Relaxed structures: ZrTiN

In ZrTiN, every Ti atom was replaced by V, Ru or Hf. Each began in the structure of ZrTiN, and the atoms and the lattice relaxed within its symmetry.

ZrHfN (Pmn21), held on the lattice of ZrTiN, relaxed in PBE (VASP):
{"group": "Pmn2_1", "cell": {"a": 3.176, "b": 5.203, "c": 5.2}, "sites": [["Hf", "2a", 0, 0.0535, 0.7139], ["N", "2a", 0, 0.7558, 0.0014], ["Zr", "2a", 0, 0.4465, 0.2847]]}
